Relaxed structures: In3P2Sb

Films of In3P2Sb with (010) faces were cut to different thicknesses. Each has the bulk's composition, and bare surfaces. Indices refer to the conventional cell of the ordered crystal (Imm2). On the cubic axes of the simpler crystal in which P and Sb aren't told apart, (010) is of the type {110}. The in-plane lattice was held at the bulk's, and all atoms relaxed.

The (010) surface of In3P2Sb (Imm2), 6.5 Å film, relaxed in PBEsol (GPAW):
6
Lattice="4.2899 0 0 0 6.0727 0 0 0 17.6161" pbc="T T F"
P 0 0.051 6.428
In 2.145 4.873 6.936
In 0 1.013 8.808
Sb 2.145 2.803 8.808
In 2.145 4.873 10.68
P 0 0.051 11.188

The (010) surface of In3P2Sb (Imm2), 12.9 Å film, relaxed in PBEsol (GPAW):
12
Lattice="4.2899 0 0 0 6.0727 0 0 0 24.0737" pbc="T T F"
P 0 0.105 6.404
In 2.145 4.962 6.993
In 0 1.194 8.714
Sb 2.145 2.927 8.875
P 0 5.981 10.947
In 2.145 4.567 11.166
In 0 1.531 12.908
P 2.145 2.944 13.127
Sb 0 5.964 15.199
In 2.145 4.231 15.359
In 0 1.926 17.081
P 2.145 3.141 17.67

The (010) surface of In3P2Sb (Imm2), 19.4 Å film, relaxed in PBEsol (GPAW):
18
Lattice="4.2899 0 0 0 6.0727 0 0 0 30.5313" pbc="T T F"
P 0 0.147 6.417
In 2.145 5 6.988
In 0 1.223 8.736
Sb 2.145 2.958 8.86
P 0 6.013 10.97
In 2.145 4.596 11.145
In 0 1.545 12.951
P 2.145 2.961 13.093
In 2.145 4.291 15.266
Sb 0 6.032 15.266
P 2.145 2.961 17.439
In 0 1.545 17.58
In 2.145 4.596 19.387
P 0 6.013 19.562
Sb 2.145 2.958 21.672
In 0 1.223 21.795
In 2.145 5 23.543
P 0 0.147 24.115
